Computed properties of Zr4S4SeTe3 (R3m)

This crystal was modelled from Sn4S4SeTe3 (R3m; itself made from SnS2 by substitution) by replacing Sn by Zr.

Method
The geometry is from PBEsol (VASP, 500 eV cutoff) under symmetry constraints. Values from the machine-learned potential PET-MAD-S 1.6 follow a separate relaxation.

Computing times, on virtual CPUs of a shared server
Method | k-points | One run
PBEsol (VASP) | 5×5×5 | 4.2 min on 2 CPUs
PET-MAD-S 1.6 | n/a | under 1 s on 1 CPU
One run is the wall time to compute the 12-atom cell from scratch, at fixed geometry with those k-points, plus any analysis of its bands, orbitals and charges, which differs between methods.

The formation energy's elemental references include the S8 molecule.

Structure
The crystal is trigonal (R3m). Its primitive cell in POSCAR format:
Zr4S4SeTe3
1.0
3.8007 2.1943 6.3013
-3.8007 2.1943 6.3013
0 -4.3887 6.3013
S Se Zr Te
4 1 4 3
Direct
0.8537 0.3824 0.3824
0.3869 0.3869 0.3869
0.3824 0.8537 0.3824
0.3824 0.3824 0.8537
0.872 0.872 0.872
0.1421 0.6239 0.6239
0.6186 0.6186 0.6186
0.6239 0.1421 0.6239
0.6239 0.6239 0.1421
0.3455 0.8844 0.8844
0.8844 0.3455 0.8844
0.8844 0.8844 0.3455

Properties
Property | Method and value
Formation energy (eV/atom) | PBEsol gives −1.247, PET-MAD-S 1.6 gives −1.498
Volume per atom (Å³) | PBEsol gives 26.28, PET-MAD-S 1.6 gives 27.87
Bulk modulus (GPa) | PET-MAD-S 1.6 gives 38

It has no band gap in PBEsol.

Stability
At 0 K, PET-MAD-S 1.6 finds no imaginary vibration at the zone centre.